Relaxed structures: In3GaSn4

In In3GaSn4, every Ga atom was replaced by Al or Si. Each began in the structure of In3GaSn4, and the atoms and the lattice relaxed within its symmetry.

In3GaSn4 (Cmmm), relaxed in PBEsol (VASP):
{"group": "Cmmm", "cell": {"a": 4.151, "b": 4.791, "c": 20.251}, "sites": [["Ga", "2d", 0, 0, 0.5], ["In", "2a", 0, 0, 0], ["In", "4k", 0, 0, 0.2581], ["Sn", "4l", 0, 0.5, 0.1287], ["Sn", "4l", 0, 0.5, 0.3883]]}

In3SiSn4 (Cmmm), relaxed in PBEsol (VASP):
{"group": "Cmmm", "cell": {"a": 4.733, "b": 4.863, "c": 17.304}, "sites": [["In", "2a", 0, 0, 0], ["In", "4k", 0, 0, 0.2648], ["Si", "2d", 0, 0, 0.5], ["Sn", "4l", 0, 0.5, 0.1335], ["Sn", "4l", 0, 0.5, 0.4012]]}
